Relaxed structures: Ga2SeS

Sheets with different numbers of (001) layers were taken from layered Ga2SeS, stacked as in the bulk. Indices refer to the conventional cell of the ordered crystal (Cm). On the hexagonal axes of the simpler crystal in which S and Se aren't told apart, (001) is of the type {0001}. Each sheet stands free in vacuum, and its atoms and in-plane lattice relaxed.

Ga2SeS (Cm), relaxed in HSE06+D3 (VASP):
{"group": "Cm", "cell": {"a": 19.085, "b": 3.676, "c": 8.535, "beta": 104.25}, "sites": [["Ga", "2a", 0.0168, 0, 0.1498], ["Ga", "2a", 0.1479, 0.5, 0.8539], ["Ga", "2a", 0.1803, 0.5, 0.1509], ["Ga", "2a", 0.3177, 0, 0.8513], ["Ga", "2a", 0.3522, 0, 0.1479], ["Ga", "2a", 0.4858, 0.5, 0.853], ["S", "2a", 0.0811, 0, 0.7276], ["S", "2a", 0.1401, 0, 0.277], ["S", "2a", 0.476, 0, 0.2742], ["Se", "2a", 0.244, 0.5, 0.7106], ["Se", "2a", 0.3098, 0.5, 0.29], ["Se", "2a", 0.4142, 0, 0.7078]]}

A sheet of Ga2SeS (Cm), 1 layer, relaxed in r2SCAN+D3(BJ) (our DFT code):
12
Lattice="9.6897 -0.0016 0 -0.6938 3.6023 0 0 0 17.8731" pbc="T T F"
Se 4.849 2.802 6.519
S 2.045 0.394 6.649
S 8.331 1.605 6.674
Ga 0.003 0.001 7.71
Ga 6.27 1.208 7.71
Ga 2.721 2.392 7.683
Ga 0.032 0.006 10.142
Ga 6.239 1.202 10.146
Ga 2.725 2.393 10.119
S 2.08 0.401 11.166
Se 8.335 1.605 11.347
Se 4.811 2.795 11.318

A sheet of Ga2SeS (Cm), 1 layer, relaxed in rVV10 (our DFT code):
12
Lattice="9.8864 -0.0019 0 -0.708 3.6759 0 0 0 17.8731" pbc="T T F"
Se 4.948 2.859 6.467
S 2.084 0.401 6.61
S 8.501 1.637 6.637
Ga 0.003 0.001 7.69
Ga 6.398 1.232 7.687
Ga 2.776 2.441 7.659
Ga 2.78 2.442 10.138
Ga 0.033 0.006 10.165
Ga 6.366 1.226 10.167
S 2.122 0.409 11.201
Se 8.505 1.638 11.397
Se 4.907 2.851 11.368

A sheet of Ga2SeS (Cm), 1 layer, relaxed in HSE06+D3 (VASP):
12
Lattice="9.7063 -0.0001 0 -0.6945 3.6055 0 0 0 17.8731" pbc="T T F"
Se 4.857 2.805 6.51
S 2.049 0.395 6.639
S 8.347 1.608 6.666
Ga 0.004 0.001 7.7
Ga 6.283 1.21 7.699
Ga 2.724 2.394 7.673
Ga 2.727 2.395 10.129
Ga 0.034 0.007 10.153
Ga 6.25 1.204 10.154
S 2.084 0.401 11.177
Se 4.819 2.798 11.327
Se 8.349 1.608 11.357

A sheet of Ga2SeS (Cm), 2 layers, relaxed in r2SCAN+D3(BJ) (our DFT code):
24
Lattice="9.6943 -0.0013 0 -0.6941 3.6034 0 0 0 25.7793" pbc="T T F"
Se 4.849 2.803 6.509
S 2.051 0.395 6.634
S 8.337 1.606 6.659
Ga 0.008 0.002 7.691
Ga 6.275 1.209 7.694
Ga 2.721 2.393 7.675
Ga 0.041 0.008 10.121
Ga 6.242 1.202 10.127
Ga 2.721 2.393 10.113
S 2.079 0.401 11.165
Se 8.344 1.607 11.314
Se 4.814 2.796 11.298
Se 6.913 3.2 14.464
S 4.107 0.791 14.568
S 0.703 2.004 14.586
Ga 2.063 0.397 15.621
Ga 8.344 1.607 15.64
Ga 4.778 2.789 15.608
Ga 4.784 2.79 18.041
Ga 2.092 0.403 18.056
Ga 8.309 1.6 18.072
S 4.138 0.797 19.086
Se 6.873 3.192 19.237
Se 0.711 2.006 19.268

A sheet of Ga2SeS (Cm), 2 layers, relaxed in rVV10 (our DFT code):
24
Lattice="9.9019 -0.0015 0 -0.709 3.6809 0 0 0 25.7793" pbc="T T F"
Se 4.953 2.863 6.476
S 2.095 0.404 6.612
S 8.517 1.64 6.639
Ga 0.011 0.002 7.684
Ga 6.41 1.235 7.686
Ga 2.779 2.444 7.67
Ga 0.046 0.009 10.157
Ga 6.376 1.228 10.163
Ga 2.778 2.444 10.153
S 2.123 0.409 11.221
Se 8.526 1.642 11.375
Se 4.915 2.856 11.362
Se 7.061 3.269 14.401
S 4.193 0.808 14.511
S 0.718 2.047 14.528
Ga 2.106 0.406 15.579
Ga 8.525 1.642 15.604
Ga 4.877 2.848 15.569
Ga 4.884 2.849 18.046
Ga 2.136 0.411 18.059
Ga 8.487 1.635 18.08
S 4.224 0.814 19.104
Se 0.729 2.049 19.299
Se 7.018 3.26 19.269

A sheet of Ga2SeS (Cm), 2 layers, relaxed in HSE06+D3 (VASP):
24
Lattice="9.7201 0.0001 0 -0.6954 3.6103 0 0 0 25.7793" pbc="T T F"
Se 4.853 2.807 6.396
S 2.047 0.394 6.522
S 8.351 1.609 6.548
Ga -0.001 0 7.577
Ga 6.284 1.21 7.579
Ga 2.718 2.396 7.559
Ga 0.033 0.006 10.028
Ga 6.252 1.204 10.032
Ga 2.72 2.396 10.015
S 2.078 0.4 11.063
Se 8.357 1.61 11.221
Se 4.819 2.8 11.199
Se 6.939 3.209 14.555
S 4.127 0.795 14.668
S 0.714 2.01 14.689
Ga 2.079 0.4 15.719
Ga 8.374 1.613 15.731
Ga 4.8 2.797 15.702
Ga 2.108 0.406 18.174
Ga 8.338 1.606 18.184
Ga 4.804 2.797 18.156
S 4.159 0.801 19.2
Se 6.9 3.201 19.35
Se 0.72 2.011 19.381
